Relaxed structures: Ti2Ni3Si4

In Ti2Ni3Si4, one Ti atom in 8 was replaced by Zr, Hf or Ta. All runs used one cell of 36 atoms, in which the atoms and the lattice relaxed.

Ti2Ni3Si4 (P-3m1), relaxed in HSE06:
{"group": "P-3m1", "cell": {"a": 3.791, "c": 10.087}, "sites": [["Ni", "1b", 0, 0, 0.5], ["Ni", "2d", "1/3", "2/3", 0.8085], ["Si", "2c", 0, 0, 0.2649], ["Si", "2d", "1/3", "2/3", 0.5845], ["Ti", "2d", "1/3", "2/3", 0.0985]]}

Ti2Ni3Si4 (P-3m1), relaxed in HISS:
{"group": "P-3m1", "cell": {"a": 3.766, "c": 10.082}, "sites": [["Ni", "1b", 0, 0, 0.5], ["Ni", "2d", "1/3", "2/3", 0.1927], ["Si", "2c", 0, 0, 0.2666], ["Si", "2d", "1/3", "2/3", 0.4151], ["Ti", "2d", "1/3", "2/3", 0.9013]]}

Zr substituting for Ti in Ti2Ni3Si4 (P-3m1), 1 in 8, relaxed in r2SCAN:
{"group": "P3m1", "cell": {"a": 7.623, "c": 10.168}, "sites": [["Ni", "1a", 0, 0, 0.8046], ["Ni", "1b", "1/3", "2/3", 0.5025], ["Ni", "1c", "2/3", "1/3", 0.1879], ["Ni", "3d", 0.1693, 0.3386, 0.1973], ["Ni", "3d", 0.3349, 0.1675, 0.4999], ["Ni", "3d", 0.5003, 0.0006, 0.8066], ["Si", "1a", 0, 0, 0.5813], ["Si", "1b", "1/3", "2/3", 0.2699], ["Si", "1b", "1/3", "2/3", 0.7334], ["Si", "1c", "2/3", "1/3", 0.4142], ["Si", "3d", 0.1668, 0.3336, 0.4194], ["Si", "3d", 0.3334, 0.1667, 0.7343], ["Si", "3d", 0.3371, 0.1686, 0.267], ["Si", "3d", 0.5006, 0.0011, 0.5832], ["Ti", "1c", "2/3", "1/3", 0.9014], ["Ti", "3d", 0.0045, 0.5023, 0.0988], ["Ti", "3d", 0.1694, 0.3388, 0.8978], ["Zr", "1a", 0, 0, 0.0924]]}

Zr substituting for Ti in Ti2Ni3Si4 (P-3m1), 1 in 8, relaxed in PBEsol:
{"group": "P3m1", "cell": {"a": 7.606, "c": 10.114}, "sites": [["Ni", "1a", 0, 0, 0.8056], ["Ni", "1b", "1/3", "2/3", 0.5025], ["Ni", "1c", "2/3", "1/3", 0.1858], ["Ni", "3d", 0.1693, 0.3386, 0.1954], ["Ni", "3d", 0.335, 0.1675, 0.4999], ["Ni", "3d", 0.5003, 0.0006, 0.8087], ["Si", "1a", 0, 0, 0.5814], ["Si", "1b", "1/3", "2/3", 0.2679], ["Si", "1b", "1/3", "2/3", 0.7356], ["Si", "1c", "2/3", "1/3", 0.4134], ["Si", "3d", 0.1668, 0.3336, 0.4188], ["Si", "3d", 0.3335, 0.1668, 0.7364], ["Si", "3d", 0.3372, 0.1686, 0.2649], ["Si", "3d", 0.5006, 0.0012, 0.5839], ["Ti", "1c", "2/3", "1/3", 0.9038], ["Ti", "3d", 0.0043, 0.5021, 0.0964], ["Ti", "3d", 0.1691, 0.3381, 0.8999], ["Zr", "1a", 0, 0, 0.0906]]}

Zr substituting for Ti in Ti2Ni3Si4 (P-3m1), 1 in 8, relaxed in HSE06:
{"group": "P3m1", "cell": {"a": 7.592, "c": 10.185}, "sites": [["Ni", "1a", 0, 0, 0.8051], ["Ni", "1b", "1/3", "2/3", 0.5027], ["Ni", "1c", "2/3", "1/3", 0.1862], ["Ni", "3d", 0.1692, 0.3383, 0.1984], ["Ni", "3d", 0.3351, 0.1676, 0.4998], ["Ni", "3d", 0.5006, 0.0011, 0.8057], ["Si", "1a", 0, 0, 0.5834], ["Si", "1b", "1/3", "2/3", 0.2713], ["Si", "1b", "1/3", "2/3", 0.7323], ["Si", "1c", "2/3", "1/3", 0.4113], ["Si", "3d", 0.1667, 0.3334, 0.4183], ["Si", "3d", 0.333, 0.1665, 0.734], ["Si", "3d", 0.3376, 0.1688, 0.2673], ["Si", "3d", 0.5008, 0.0016, 0.5844], ["Ti", "1c", "2/3", "1/3", 0.9012], ["Ti", "3d", 0.0076, 0.5038, 0.0988], ["Ti", "3d", 0.1707, 0.3415, 0.8976], ["Zr", "1a", 0, 0, 0.0932]]}

Hf substituting for Ti in Ti2Ni3Si4 (P-3m1), 1 in 8, relaxed in r2SCAN:
{"group": "P3m1", "cell": {"a": 7.624, "c": 10.145}, "sites": [["Hf", "1a", 0, 0, 0.0918], ["Ni", "1a", 0, 0, 0.8092], ["Ni", "1b", "1/3", "2/3", 0.5015], ["Ni", "1c", "2/3", "1/3", 0.1892], ["Ni", "3d", 0.169, 0.338, 0.1958], ["Ni", "3d", 0.3339, 0.1669, 0.5002], ["Ni", "3d", 0.5004, 0.0008, 0.8061], ["Si", "1a", 0, 0, 0.5836], ["Si", "1b", "1/3", "2/3", 0.2687], ["Si", "1b", "1/3", "2/3", 0.7326], ["Si", "1c", "2/3", "1/3", 0.4153], ["Si", "3d", 0.1666, 0.3333, 0.4187], ["Si", "3d", 0.3326, 0.1663, 0.7351], ["Si", "3d", 0.3357, 0.1679, 0.2664], ["Si", "3d", 0.5006, 0.0012, 0.5825], ["Ti", "1c", "2/3", "1/3", 0.9011], ["Ti", "3d", 0.0041, 0.502, 0.0988], ["Ti", "3d", 0.1707, 0.3413, 0.8987]]}

Hf substituting for Ti in Ti2Ni3Si4 (P-3m1), 1 in 8, relaxed in PBEsol:
{"group": "P3m1", "cell": {"a": 7.607, "c": 10.096}, "sites": [["Hf", "1a", 0, 0, 0.0898], ["Ni", "1a", 0, 0, 0.8096], ["Ni", "1b", "1/3", "2/3", 0.5016], ["Ni", "1c", "2/3", "1/3", 0.1875], ["Ni", "3d", 0.1691, 0.3381, 0.1941], ["Ni", "3d", 0.3341, 0.167, 0.5002], ["Ni", "3d", 0.5003, 0.0006, 0.8082], ["Si", "1a", 0, 0, 0.5835], ["Si", "1b", "1/3", "2/3", 0.2668], ["Si", "1b", "1/3", "2/3", 0.7348], ["Si", "1c", "2/3", "1/3", 0.4147], ["Si", "3d", 0.1666, 0.3333, 0.4181], ["Si", "3d", 0.3328, 0.1664, 0.7371], ["Si", "3d", 0.3359, 0.1679, 0.2646], ["Si", "3d", 0.5006, 0.0011, 0.5834], ["Ti", "1c", "2/3", "1/3", 0.9036], ["Ti", "3d", 0.0032, 0.5016, 0.0965], ["Ti", "3d", 0.1701, 0.3403, 0.9006]]}

Hf substituting for Ti in Ti2Ni3Si4 (P-3m1), 1 in 8, relaxed in HSE06:
{"group": "P3m1", "cell": {"a": 7.596, "c": 10.163}, "sites": [["Hf", "1a", 0, 0, 0.0919], ["Ni", "1a", 0, 0, 0.8096], ["Ni", "1b", "1/3", "2/3", 0.5017], ["Ni", "1c", "2/3", "1/3", 0.1882], ["Ni", "3d", 0.1691, 0.3381, 0.197], ["Ni", "3d", 0.334, 0.167, 0.5002], ["Ni", "3d", 0.5006, 0.0012, 0.8052], ["Si", "1a", 0, 0, 0.5856], ["Si", "1b", "1/3", "2/3", 0.2701], ["Si", "1b", "1/3", "2/3", 0.7315], ["Si", "1c", "2/3", "1/3", 0.413], ["Si", "3d", 0.1666, 0.3331, 0.4177], ["Si", "3d", 0.3321, 0.1661, 0.7348], ["Si", "3d", 0.3363, 0.1681, 0.267], ["Si", "3d", 0.5008, 0.0016, 0.5836], ["Ti", "1c", "2/3", "1/3", 0.9007], ["Ti", "3d", 0.0066, 0.5033, 0.099], ["Ti", "3d", 0.172, 0.344, 0.8982]]}

Ta substituting for Ti in Ti2Ni3Si4 (P-3m1), 1 in 8, relaxed in r2SCAN:
{"group": "P3m1", "cell": {"a": 7.606, "c": 10.11}, "sites": [["Ni", "1a", 0, 0, 0.8061], ["Ni", "1b", "1/3", "2/3", 0.5006], ["Ni", "1c", "2/3", "1/3", 0.1934], ["Ni", "3d", 0.1674, 0.3348, 0.1932], ["Ni", "3d", 0.333, 0.1665, 0.4995], ["Ni", "3d", 0.5002, 0.0003, 0.8074], ["Si", "1a", 0, 0, 0.5825], ["Si", "1b", "1/3", "2/3", 0.2652], ["Si", "1b", "1/3", "2/3", 0.736], ["Si", "1c", "2/3", "1/3", 0.4184], ["Si", "3d", 0.0002, 0.5001, 0.5832], ["Si", "3d", 0.1673, 0.3345, 0.4182], ["Si", "3d", 0.3335, 0.1667, 0.2651], ["Si", "3d", 0.3337, 0.1668, 0.7348], ["Ta", "1a", 0, 0, 0.0942], ["Ti", "1c", "2/3", "1/3", 0.9014], ["Ti", "3d", 0.1659, 0.3317, 0.9015], ["Ti", "3d", 0.5008, 0.0016, 0.0979]]}

Ta substituting for Ti in Ti2Ni3Si4 (P-3m1), 1 in 8, relaxed in PBEsol:
{"group": "P3m1", "cell": {"a": 7.593, "c": 10.056}, "sites": [["Ni", "1a", 0, 0, 0.8086], ["Ni", "1b", "1/3", "2/3", 0.5006], ["Ni", "1c", "2/3", "1/3", 0.191], ["Ni", "3d", 0.1674, 0.3348, 0.1915], ["Ni", "3d", 0.333, 0.1665, 0.4995], ["Ni", "3d", 0.5002, 0.0005, 0.8091], ["Si", "1a", 0, 0, 0.5835], ["Si", "1b", "1/3", "2/3", 0.2633], ["Si", "1b", "1/3", "2/3", 0.7377], ["Si", "1c", "2/3", "1/3", 0.4174], ["Si", "3d", 0.1672, 0.3344, 0.4176], ["Si", "3d", 0.3334, 0.1667, 0.737], ["Si", "3d", 0.3337, 0.1669, 0.263], ["Si", "3d", 0.5, 0, 0.5837], ["Ta", "1a", 0, 0, 0.0922], ["Ti", "1c", "2/3", "1/3", 0.9034], ["Ti", "3d", 0.1666, 0.3331, 0.9035], ["Ti", "3d", 0.5003, 0.0007, 0.0958]]}

Ta substituting for Ti in Ti2Ni3Si4 (P-3m1), 1 in 8, relaxed in HSE06:
{"group": "P3m1", "cell": {"a": 7.575, "c": 10.13}, "sites": [["Ni", "1a", 0, 0, 0.8052], ["Ni", "1b", "1/3", "2/3", 0.5008], ["Ni", "1c", "2/3", "1/3", 0.1939], ["Ni", "3d", 0.1677, 0.3354, 0.194], ["Ni", "3d", 0.3331, 0.1665, 0.4994], ["Ni", "3d", 0.5002, 0.0005, 0.8068], ["Si", "1a", 0, 0, 0.5837], ["Si", "1b", "1/3", "2/3", 0.2662], ["Si", "1b", "1/3", "2/3", 0.7354], ["Si", "1c", "2/3", "1/3", 0.4171], ["Si", "3d", 0.0001, 0.5, 0.5846], ["Si", "3d", 0.1672, 0.3345, 0.4169], ["Si", "3d", 0.3335, 0.1668, 0.2656], ["Si", "3d", 0.3336, 0.1668, 0.734], ["Ta", "1a", 0, 0, 0.0945], ["Ti", "1c", "2/3", "1/3", 0.901], ["Ti", "3d", 0.1659, 0.3318, 0.9012], ["Ti", "3d", 0.5007, 0.0014, 0.0981]]}

Ta substituting for Ti in Ti2Ni3Si4 (P-3m1), 1 in 8, relaxed in HISS:
{"group": "P3m1", "cell": {"a": 7.524, "c": 10.127}, "sites": [["Ni", "1a", 0, 0, 0.805], ["Ni", "1b", "1/3", "2/3", 0.5008], ["Ni", "1c", "2/3", "1/3", 0.1951], ["Ni", "3d", 0.1676, 0.3352, 0.1955], ["Ni", "3d", 0.3329, 0.1664, 0.4994], ["Ni", "3d", 0.5004, 0.0007, 0.8052], ["Si", "1a", 0, 0, 0.5847], ["Si", "1b", "1/3", "2/3", 0.2681], ["Si", "1b", "1/3", "2/3", 0.7332], ["Si", "1c", "2/3", "1/3", 0.4167], ["Si", "3d", 0.1672, 0.3345, 0.4167], ["Si", "3d", 0.3333, 0.1666, 0.7324], ["Si", "3d", 0.3336, 0.1668, 0.2673], ["Si", "3d", 0.5001, 0.0001, 0.5846], ["Ta", "1a", 0, 0, 0.095], ["Ti", "1c", "2/3", "1/3", 0.9007], ["Ti", "3d", 0.1667, 0.3335, 0.901], ["Ti", "3d", 0.5003, 0.0006, 0.0983]]}
